Orthorhombic TaNbRu5Pt from first principles

TaNbRu5Pt was built from TaNbRu5Ir (Pmm2; itself made from TaRu3 by substitution) by replacing Ir by Pt.

The geometry is from PBE (Quantum ESPRESSO, 50 Ry cutoff) under symmetry constraints. Values from the machine-learned potential PET-OMat-S and AM05 (VASP) follow a separate relaxation.

Computing times, on virtual CPUs of a shared server
Method | k-points | One run
PBE (Quantum ESPRESSO) | 9×9×5 | 3 min on 8 CPUs
AM05 (VASP) | 9×9×5 | not given
r2SCAN (VASP) | 9×9×5 | not given
PET-OMat-S | n/a | under 1 s on 1 CPU
One run is the wall time to compute the 8-atom cell from scratch, at fixed geometry with those k-points, plus any analysis of its bands, orbitals and charges, which differs between methods.

The density of states is a broadened average over interpolated bands, and can be 20% or more from the value at the Fermi level itself.

Method | Formation energy (eV/atom) | Volume per atom (Å³) | Bulk modulus (GPa) | Density of states at E_F (states/eV per atom)
PBE | −0.301 | 14.88 | n/a | 0.96
PET-OMat-S | −0.279 | 14.95 | 256 | n/a
AM05 | −0.296 | 14.33 | n/a | 0.91

It has no band gap in PBE, and the states at the Fermi level are mainly Ru d.

At 0 K, PET-OMat-S finds no imaginary vibration in a supercell of 32 atoms.

The crystal is orthorhombic (Pmm2). Its primitive cell in extended XYZ format, in Å:
8
Lattice="3.9121 0 0 0 3.9032 0 0 0 7.797" pbc="T T T"
Nb 1.956 1.952 1.904
Ru 1.956 0 0.002
Ru 0 0 5.855
Ru 0 1.952 0.001
Ru 1.956 0 3.901
Ru 0 0 1.943
Ta 1.956 1.952 5.884
Pt 0 1.952 3.901